Relaxed structures: PtTe2

Hydrostatic pressure was applied to PtTe2. The atoms and the lattice relaxed at each pressure.

PtTe2 (P-3m1), relaxed in LDA (Quantum ESPRESSO):
{"group": "P-3m1", "cell": {"a": 4.037, "c": 5.061}, "sites": [["Pt", "1a", 0, 0, 0], ["Te", "2d", "1/3", "2/3", 0.2663]]}

PtTe2 (P-3m1), at 1.5 GPa, relaxed in PBE+D3(BJ) (VASP):
{"group": "P-3m1", "cell": {"a": 4.039, "c": 5.011}, "sites": [["Pt", "1a", 0, 0, 0], ["Te", "2d", "1/3", "2/3", 0.2701]]}

PtTe2 (P-3m1), at 1.5 GPa, relaxed in LDA (Quantum ESPRESSO):
{"group": "P-3m1", "cell": {"a": 4.022, "c": 5.0}, "sites": [["Pt", "1a", 0, 0, 0], ["Te", "2d", "1/3", "2/3", 0.2692]]}

PtTe2 (P-3m1), at 1.5 GPa, relaxed in r2SCAN+rVV10 (VASP):
{"group": "P-3m1", "cell": {"a": 4.037, "c": 5.166}, "sites": [["Pt", "1a", 0, 0, 0], ["Te", "2d", "1/3", "2/3", 0.2628]]}

PtTe2 (P-3m1), at 3 GPa, relaxed in PBE+D3(BJ) (VASP):
{"group": "P-3m1", "cell": {"a": 4.025, "c": 4.959}, "sites": [["Pt", "1a", 0, 0, 0], ["Te", "2d", "1/3", "2/3", 0.2724]]}

PtTe2 (P-3m1), at 3 GPa, relaxed in LDA (Quantum ESPRESSO):
{"group": "P-3m1", "cell": {"a": 4.009, "c": 4.949}, "sites": [["Pt", "1a", 0, 0, 0], ["Te", "2d", "1/3", "2/3", 0.2717]]}

PtTe2 (P-3m1), at 3 GPa, relaxed in r2SCAN+rVV10 (VASP):
{"group": "P-3m1", "cell": {"a": 4.025, "c": 5.086}, "sites": [["Pt", "1a", 0, 0, 0], ["Te", "2d", "1/3", "2/3", 0.2663]]}

PtTe2 (P-3m1), at 4.5 GPa, relaxed in PBE+D3(BJ) (VASP):
{"group": "P-3m1", "cell": {"a": 4.011, "c": 4.914}, "sites": [["Pt", "1a", 0, 0, 0], ["Te", "2d", "1/3", "2/3", 0.2746]]}

PtTe2 (P-3m1), at 4.5 GPa, relaxed in LDA (Quantum ESPRESSO):
{"group": "P-3m1", "cell": {"a": 3.997, "c": 4.905}, "sites": [["Pt", "1a", 0, 0, 0], ["Te", "2d", "1/3", "2/3", 0.2739]]}

PtTe2 (P-3m1), at 4.5 GPa, relaxed in r2SCAN+rVV10 (VASP):
{"group": "P-3m1", "cell": {"a": 4.013, "c": 5.027}, "sites": [["Pt", "1a", 0, 0, 0], ["Te", "2d", "1/3", "2/3", 0.269]]}
